Relaxed structures: CuGaAsBr

Films of CuGaAsBr with (11-20) faces were cut to different thicknesses. Each has the bulk's composition, and bare surfaces. Indices refer to the conventional cell of the ordered crystal (R3m). The in-plane lattice was held at the bulk's, and all atoms relaxed.

CuGaAsBr (R3m), relaxed in PBE (GPAW):
{"group": "R3m", "cell": {"a": 4.064, "c": 20.408}, "sites": [["As", "3a", 0, 0, 0.876], ["Br", "3a", 0, 0, 0.3765], ["Cu", "3a", 0, 0, 0.9902], ["Ga", "3a", 0, 0, 0.5072]]}

The (11-20) surface of CuGaAsBr (R3m), 4.1 Å film, relaxed in PBE (GPAW):
8
Lattice="7.196 0.0002 0 -2.2958 6.6548 0 0 0 15.0322" pbc="T T F"
As 3.732 2.462 6.083
Br -0.818 5.655 6.551
Cu 5.645 3.146 7.192
Ga 3.615 0.383 7.327
Ga 2.467 3.71 7.705
Cu 4.497 6.474 7.84
Br 0.33 2.328 8.482
As 2.585 5.79 8.949

The (11-20) surface of CuGaAsBr (R3m), 6.1 Å film, relaxed in PBE (GPAW):
12
Lattice="7.196 0.0002 0 -2.2958 6.6548 0 0 0 17.0644" pbc="T T F"
As 3.393 2.649 6.178
Br -0.804 5.695 6.526
Ga 3.633 0.375 6.946
Cu 5.438 3.126 7.18
Br 0.143 2.403 8.532
Ga 2.93 3.253 8.532
As 2.786 5.79 8.532
Cu -2.153 6.456 8.532
Cu 5.438 3.126 9.884
Ga 3.633 0.375 10.119
Br -0.804 5.695 10.538
As 3.393 2.649 10.887

The (11-20) surface of CuGaAsBr (R3m), 8.1 Å film, relaxed in PBE (GPAW):
16
Lattice="7.196 0.0002 0 -2.2958 6.6548 0 0 0 19.0966" pbc="T T F"
As 3.58 2.592 6.127
Br -0.99 5.825 6.408
Ga 3.394 0.372 7.026
Cu 5.568 2.514 7.296
Cu 6.973 0.218 8.018
Ga 2.911 3.373 8.361
As 2.633 5.86 8.533
Br 0.278 2.541 8.702
Br -0.87 5.868 10.395
As 3.781 2.532 10.564
Ga 4.059 0.045 10.736
Cu 5.825 3.545 11.078
Cu 4.42 5.841 11.801
Ga 2.246 3.7 12.07
Br 0.158 2.497 12.689
As 2.432 5.919 12.97
